Relaxed structures: Mg3ZnO4

In Mg3ZnO4, one Mg atom in 12 (site 2 of 2) was replaced by Li, Na or In. All runs used one cell of 32 atoms, in which the atoms and the lattice relaxed.

Li substituting for Mg (site 2 of 2) in Mg3ZnO4 (C2/c), 1 in 12, spin-polarized, relaxed in r2SCAN:
32
Lattice="-0.0029 -5.9353 -0.0022 3.4259 2.9711 4.8559 -6.9064 2.9662 4.8973" pbc="T T T"
Zn -0.458 -2.221 1.186
Mg -0.419 0.745 1.244
O 0.418 -3.66 2.373
O 0.398 -0.784 2.399
O -2.17 0.727 2.433
O -2.199 -2.218 2.463
Mg 1.277 -2.226 3.623
Mg -3.891 0.741 3.641
Mg -3.891 -2.227 3.686
Mg -1.289 -0.732 3.658
Li 1.297 0.739 3.725
Zn -1.28 2.197 3.658
O -5.609 -2.237 4.901
O -0.413 -2.21 4.861
O 2.127 -0.761 4.906
O -3.041 -0.729 4.867
O -0.484 0.734 4.899
O -5.578 0.754 4.869
O -3.064 2.213 4.891
O 2.155 2.252 4.884
Mg 0.414 2.21 6.044
Zn -2.177 -2.223 6.089
Mg -4.764 -0.749 6.094
Mg 0.411 -0.722 6.087
Mg -2.183 0.751 6.098
Mg -4.765 2.239 6.141
O -1.316 -0.724 7.317
O -3.917 0.728 7.315
O -1.291 2.218 7.296
O -3.889 3.721 7.294
Zn -3.076 2.241 8.54
Mg -3.064 5.179 8.536

Li substituting for Mg (site 2 of 2) in Mg3ZnO4 (C2/c), 1 in 12, spin-polarized, relaxed in PBEsol (doubtful):
32
Lattice="-0.0028 -5.9433 -0.0027 3.4317 2.9755 4.8663 -6.9131 2.9707 4.9043" pbc="T T T"
Zn -0.459 -2.221 1.186
Mg -0.418 0.747 1.249
O 0.418 -3.671 2.384
O 0.4 -0.78 2.406
O -2.173 0.729 2.438
O -2.201 -2.222 2.467
Mg 1.276 -2.228 3.626
Mg -3.893 0.743 3.645
Mg -3.892 -2.229 3.696
Mg -1.287 -0.733 3.663
Li 1.296 0.741 3.722
Zn -1.274 2.201 3.663
O -5.613 -2.239 4.906
O -0.419 -2.213 4.87
O 2.133 -0.764 4.909
O -3.043 -0.73 4.877
O -0.483 0.737 4.906
O -5.583 0.755 4.877
O -3.064 2.217 4.899
O 2.156 2.26 4.892
Mg 0.417 2.214 6.05
Zn -2.179 -2.225 6.105
Mg -4.773 -0.75 6.104
Mg 0.418 -0.723 6.099
Mg -2.182 0.751 6.108
Mg -4.77 2.243 6.157
O -1.313 -0.725 7.331
O -3.916 0.729 7.326
O -1.291 2.221 7.311
O -3.888 3.725 7.309
Zn -3.08 2.244 8.556
Mg -3.068 5.185 8.553

Na substituting for Mg (site 2 of 2) in Mg3ZnO4 (C2/c), 1 in 12, spin-polarized, relaxed in r2SCAN:
32
Lattice="-0.0052 -5.9663 -0.0015 3.4447 2.9874 4.8846 -6.9511 2.9785 4.9336" pbc="T T T"
Zn -0.467 -2.232 1.189
Mg -0.421 0.747 1.255
O 0.4 -3.639 2.356
O 0.379 -0.828 2.384
O -2.225 -2.23 2.486
O -2.186 0.728 2.466
Mg 1.283 -2.236 3.648
Mg -3.918 -2.242 3.715
Mg -1.326 -0.745 3.694
Mg -3.917 0.742 3.666
Na 1.278 0.748 3.677
Zn -1.316 2.211 3.697
O -5.635 -2.254 4.941
O -0.417 -2.222 4.897
O -3.068 -0.736 4.898
O -5.609 0.756 4.893
O -3.085 2.22 4.92
O 2.165 -0.8 4.98
O -0.542 0.735 4.971
O 2.193 2.302 4.954
Zn -2.19 -2.237 6.13
Mg -4.789 -0.748 6.113
Mg 0.405 -0.729 6.148
Mg -2.205 0.75 6.147
Mg 0.402 2.225 6.103
Mg -4.781 2.238 6.159
O -3.863 3.742 7.301
O -1.326 -0.729 7.373
O -3.949 0.731 7.369
O -1.304 2.228 7.352
Zn -3.078 2.249 8.595
Mg -3.065 5.212 8.592

Na substituting for Mg (site 2 of 2) in Mg3ZnO4 (C2/c), 1 in 12, spin-polarized, relaxed in PBEsol:
32
Lattice="-0.0057 -5.9778 -0.0027 3.4512 2.9944 4.8951 -6.9515 2.9846 4.9357" pbc="T T T"
Zn -0.466 -2.237 1.188
Mg -0.42 0.749 1.26
O 0.398 -3.65 2.366
O 0.383 -0.824 2.391
O -2.225 -2.236 2.487
O -2.187 0.73 2.469
Mg -3.915 -2.246 3.721
Mg 1.283 -2.24 3.65
Mg -1.319 -0.747 3.694
Mg -3.915 0.746 3.667
Na 1.285 0.75 3.686
Zn -1.307 2.213 3.697
O -5.632 -2.256 4.942
O -0.423 -2.225 4.907
O -3.065 -0.736 4.904
O -5.611 0.757 4.895
O -3.082 2.226 4.925
O 2.171 -0.809 4.98
O -0.539 0.741 4.977
O 2.196 2.313 4.96
Zn -2.184 -2.235 6.137
Mg -4.793 -0.749 6.119
Mg 0.41 2.231 6.108
Mg 0.414 -0.73 6.157
Mg -2.203 0.757 6.155
Mg -4.785 2.241 6.171
O -3.851 3.745 7.307
O -1.32 -0.727 7.383
O -3.943 0.731 7.374
O -1.3 2.236 7.364
Zn -3.08 2.252 8.607
Mg -3.062 5.224 8.606

In substituting for Mg (site 2 of 2) in Mg3ZnO4 (C2/c), 1 in 12, relaxed in r2SCAN:
32
Lattice="-0.0034 -6.0584 0.0047 3.4882 3.0274 4.941 -6.9932 3.0214 4.9565" pbc="T T T"
Zn -0.442 -2.28 1.235
Mg -0.435 0.761 1.245
O 0.44 -3.747 2.415
O 0.406 -0.801 2.446
O -2.246 -2.257 2.496
O -2.2 0.733 2.482
Zn -1.375 -3.772 3.727
Mg -3.935 -2.277 3.741
Mg 1.299 -2.275 3.688
Mg -1.364 -0.782 3.724
Mg -3.938 0.752 3.696
In 1.317 0.753 3.739
O -0.426 -2.265 4.947
O -3.081 -0.739 4.925
O -5.641 0.77 4.917
O -3.093 2.243 4.949
O -5.659 -2.298 4.98
O 2.155 -0.852 5.006
O -0.509 0.725 5.031
O 2.197 2.363 4.965
Mg -4.795 -0.747 6.131
Zn -2.171 -2.273 6.173
Mg 0.409 -0.776 6.25
Mg -2.21 0.755 6.202
Mg -4.785 2.25 6.17
Mg 0.403 2.281 6.205
O -3.95 0.736 7.407
O -1.29 2.246 7.425
O -3.876 3.805 7.358
O -1.306 -0.739 7.455
Mg -3.024 -0.752 8.656
Zn -3.013 2.248 8.653

In substituting for Mg (site 2 of 2) in Mg3ZnO4 (C2/c), 1 in 12, relaxed in PBEsol:
32
Lattice="-0.0024 -6.0646 0.0042 3.4912 3.0302 4.9479 -6.9998 3.0261 4.9626" pbc="T T T"
Zn -0.443 -2.281 1.234
Mg -0.434 0.764 1.249
O 0.438 -3.75 2.422
O 0.408 -0.801 2.45
O -2.244 -2.259 2.496
O -2.2 0.735 2.483
Zn -1.376 -3.774 3.731
Mg -3.937 -2.279 3.749
Mg 1.3 -2.277 3.689
Mg -1.362 -0.783 3.728
Mg -3.943 0.753 3.697
In 1.318 0.755 3.744
O -3.082 -0.739 4.932
O -5.65 0.77 4.926
O -5.666 -2.3 4.987
O -0.425 -2.266 4.953
O 2.16 -0.847 5.008
O -0.505 0.727 5.034
O -3.095 2.247 4.956
O 2.197 2.362 4.971
Mg -4.802 -0.747 6.138
Zn -2.17 -2.273 6.179
Mg -2.213 0.758 6.211
Mg -4.79 2.254 6.184
Mg 0.403 2.284 6.208
Mg 0.412 -0.775 6.259
O -3.954 0.736 7.419
O -1.292 2.249 7.434
O -3.881 3.806 7.372
O -1.307 -0.739 7.463
Mg -3.028 -0.754 8.667
Zn -3.014 2.25 8.664
